Computed properties of Na2TaNO6 (R32)

This crystal was built from Na2NbNO6 (R32; itself made from LiNO3 by substitution) by replacing Nb by Ta.

How was it computed?
PBEsol: plane-wave DFT (VASP), gave the structure
HSE06@PBE: hybrid DFT (GPAW), at the PBEsol geometry
PET-MAD-S 1.6: machine-learned potential, relaxed for itself

Computing times, on virtual CPUs of a shared server
Method | k-points | One run
PBEsol (VASP) | 6×6×6 | not given
mBJ (VASP) | 6×6×6 | not given
HSE06@PBE (GPAW) | 3×3×3 | 4.7 min on 2 CPUs
PET-MAD-S 1.6 | n/a | under 1 s on 1 CPU
One run is the wall time to compute the 10-atom cell from scratch, at fixed geometry with those k-points, plus any analysis of its bands, orbitals and charges, which differs between methods.

A machine-learned potential finds that this structure, once disturbed, distorts and gains at least 221 meV per atom. The HSE06@PBE k-mesh misses a band edge, which was reached by a step of 0.14 eV along the PBEsol bands.

Where are the atoms?
data_Na2TaNO6
_symmetry_space_group_name_H-M 'R32'
_symmetry_Int_Tables_number 155
_cell_length_a 5.601
_cell_length_b 5.601
_cell_length_c 15.922
_cell_angle_alpha 90
_cell_angle_beta 90
_cell_angle_gamma 120
loop_
_atom_site_label
_atom_site_fract_x
_atom_site_fract_y
_atom_site_fract_z
N1 0 0 0.5
O1 0 0.3224 0
O2 0 0.7737 0.5
Na1 0 0 0.2578
Ta1 0 0 0

What does the calculation predict?
Property | Method and value
Band gap (eV) | PBEsol gives 1.25, HSE06@PBE gives 3.20
Formation energy (eV/atom) | PBEsol gives −1.380
Volume per atom (Å³) | PBEsol gives 14.42, PET-MAD-S 1.6 gives 14.27
Harmonic-mean electron mass (m_e) | PBEsol gives 1.996

In PBEsol the gap is indirect; the valence edge is mainly O p; the conduction edge is mainly Ta d and Ta s. mBJ in the program VASP disagrees on the band gap, giving 4.05 eV.

What is known of its stability?
At 0 K, PET-MAD-S 1.6 finds it unstable, with imaginary vibration at the zone centre (down to 197i cm⁻¹).